Computed properties of ZnSc2In (Cmcm)

This crystal was modelled from MgSc2In (Cmcm) by replacing Mg by Zn.

Method
Our DFT code relaxed the cell in r2SCAN, with our DFT code's soft PAW datasets, plane waves to 500 eV, Gaussian smearing of 0.1 eV. A copy was also relaxed with the hybrid HSE06 (our DFT code) and PBEsol (our DFT code).

Computing times, on virtual CPUs of a shared AMD EPYC server
Method | k-points | One run
r2SCAN (our DFT code) | 7×7×7 | 68 s on 1 CPU
PBEsol (our DFT code) | 7×7×7 | 47 s on 1 CPU
r2SCAN+rVV10+SOC (our DFT code) | 7×7×7 | 96 s on 2 CPUs
HSEsol (our DFT code) | 6×6×6 | 77 s on 6 CPUs
HSE06 (our DFT code) | 6×6×6 | 89 s on 6 CPUs
One run is the wall time to compute the 8-atom cell from scratch, at fixed geometry with those k-points, plus any analysis of its bands, orbitals and charges, which differs between methods.

The resistivity is only the part that phonons cause in a perfect, ordered crystal, by the Boltzmann equation with harmonic phonons and no thermal expansion. In tests, half of 74 compounds measured 1.1 to 2 times r2SCAN's value, or 1.2 to 2.1 times PBEsol's, in part from their defects. A quarter measured more, carbides often several times as much, and a few about a third less than was computed. The mean over directions is the inverse of the mean conductivity, and is near a polycrystal's value. HSE06 tends to make a metal's bands too wide and its moments too large, so a GGA is often nearer to measurement.

Structure
data_ZnSc2In
_symmetry_space_group_name_H-M 'Cmcm'
_symmetry_Int_Tables_number 63
_cell_length_a 6.898
_cell_length_b 9.771
_cell_length_c 4.858
_cell_angle_alpha 90
_cell_angle_beta 90
_cell_angle_gamma 90
loop_
_atom_site_label
_atom_site_fract_x
_atom_site_fract_y
_atom_site_fract_z
Zn1 0 0.6286 0.25
Sc1 0.2378 0.3787 0.25
In1 0 0.1276 0.25

Stability
At 0 K, r2SCAN finds no imaginary vibration in a supercell of 64 atoms.

Properties
Property | Method and value
Formation energy (eV/atom) | r2SCAN gives −0.474, HSE06 gives −0.452, PBEsol gives −0.433
Volume per atom (Å³) | r2SCAN gives 20.47, HSE06 gives 20.68, PBEsol gives 19.88
Resistivity from phonons at 300 K (mean over directions), in μΩ cm | r2SCAN gives 27.5, PBEsol gives 30.4
Bulk modulus (GPa) | HSE06 gives 76, PBEsol gives 79

It has no band gap in r2SCAN, and the states at the Fermi level are mainly Sc d. It has none in HSEsol or HSE06 either. MS0 in the program VASP has no result, as its relaxation didn't settle in 14 steps.